Relaxed structures: ZnSe

In ZnSe, one Zn atom in 16 was replaced by B, Ge or Ag. All runs used one cell of 32 atoms, in which the atoms and the lattice relaxed.

B substituting for Zn in ZnSe (F-43m), 1 in 16, relaxed in r2SCAN:
{"group": "I-43m", "cell": {"a": 11.285}, "sites": [["B", "2a", 0, 0, 0], ["Se", "8c", 0.11, 0.11, 0.89], ["Se", "24g", 0.1239, 0.3728, 0.6272], ["Zn", "6b", 0, 0, 0.5], ["Zn", "24g", 0.0021, 0.2464, 0.2464]]}

B substituting for Zn in ZnSe (F-43m), 1 in 16, relaxed in PBEsol:
{"group": "I-43m", "cell": {"a": 11.22}, "sites": [["B", "2a", 0, 0, 0], ["Se", "8c", 0.1094, 0.1094, 0.8906], ["Se", "24g", 0.1234, 0.3724, 0.6276], ["Zn", "6b", 0, 0, 0.5], ["Zn", "24g", 0.0027, 0.246, 0.246]]}

B substituting for Zn in ZnSe (F-43m), 1 in 16, relaxed in r2SCAN+D3(BJ):
{"group": "I-43m", "cell": {"a": 11.219}, "sites": [["B", "2a", 0, 0, 0], ["Se", "8c", 0.1106, 0.1106, 0.8894], ["Se", "24g", 0.124, 0.3729, 0.6271], ["Zn", "6b", 0, 0, 0.5], ["Zn", "24g", 0.0015, 0.2464, 0.2464]]}

Ge substituting for Zn in ZnSe (F-43m), 1 in 16, relaxed in r2SCAN:
{"group": "I-43m", "cell": {"a": 11.414}, "sites": [["Ge", "2a", 0, 0, 0], ["Se", "8c", 0.1358, 0.1358, 0.8642], ["Se", "24g", 0.1233, 0.1233, 0.3743], ["Zn", "6b", 0, 0, 0.5], ["Zn", "24g", 0, 0.2533, 0.2533]]}

Ge substituting for Zn in ZnSe (F-43m), 1 in 16, relaxed in PBEsol:
{"group": "I-43m", "cell": {"a": 11.348}, "sites": [["Ge", "2a", 0, 0, 0], ["Se", "8c", 0.1356, 0.1356, 0.8644], ["Se", "24g", 0.1234, 0.1234, 0.3743], ["Zn", "6b", 0, 0, 0.5], ["Zn", "24g", 0.0002, 0.2532, 0.2532]]}

Ge substituting for Zn in ZnSe (F-43m), 1 in 16, relaxed in r2SCAN+D3(BJ):
{"group": "I-43m", "cell": {"a": 11.357}, "sites": [["Ge", "2a", 0, 0, 0], ["Se", "8c", 0.1363, 0.1363, 0.8637], ["Se", "24g", 0.1233, 0.1233, 0.3743], ["Zn", "6b", 0, 0, 0.5], ["Zn", "24g", 0.0002, 0.2534, 0.2534]]}

Ge substituting for Zn in ZnSe (F-43m), 1 in 16, relaxed in HSE06:
{"group": "I-43m", "cell": {"a": 11.483}, "sites": [["Ge", "2a", 0, 0, 0], ["Se", "8c", 0.1353, 0.1353, 0.8647], ["Se", "24g", 0.1234, 0.1234, 0.3743], ["Zn", "6b", 0, 0, 0.5], ["Zn", "24g", 0.0001, 0.2532, 0.7468]]}

Ag substituting for Zn in ZnSe (F-43m), 1 in 16, relaxed in r2SCAN:
{"group": "I-43m", "cell": {"a": 11.362}, "sites": [["Ag", "2a", 0, 0, 0], ["Se", "8c", 0.1312, 0.1312, 0.8688], ["Se", "24g", 0.1238, 0.1238, 0.3741], ["Zn", "6b", 0, 0, 0.5], ["Zn", "24g", 0.0014, 0.2511, 0.7489]]}

Ag substituting for Zn in ZnSe (F-43m), 1 in 16, relaxed in PBEsol:
{"group": "I-43m", "cell": {"a": 11.293}, "sites": [["Ag", "2a", 0, 0, 0], ["Se", "8c", 0.1303, 0.1303, 0.8697], ["Se", "24g", 0.1238, 0.1238, 0.374], ["Zn", "6b", 0, 0, 0.5], ["Zn", "24g", 0.0015, 0.251, 0.749]]}

Ag substituting for Zn in ZnSe (F-43m), 1 in 16, relaxed in r2SCAN+D3(BJ):
{"group": "I-43m", "cell": {"a": 11.301}, "sites": [["Ag", "2a", 0, 0, 0], ["Se", "8c", 0.1312, 0.1312, 0.8688], ["Se", "24g", 0.1238, 0.1238, 0.3741], ["Zn", "6b", 0, 0, 0.5], ["Zn", "24g", 0.0012, 0.2511, 0.7489]]}

Ag substituting for Zn in ZnSe (F-43m), 1 in 16, relaxed in HSE06:
{"group": "I-43m", "cell": {"a": 11.433}, "sites": [["Ag", "2a", 0, 0, 0], ["Se", "8c", 0.1311, 0.1311, 0.8689], ["Se", "24g", 0.1239, 0.1239, 0.3741], ["Zn", "6b", 0, 0, 0.5], ["Zn", "24g", 0.0013, 0.251, 0.749]]}
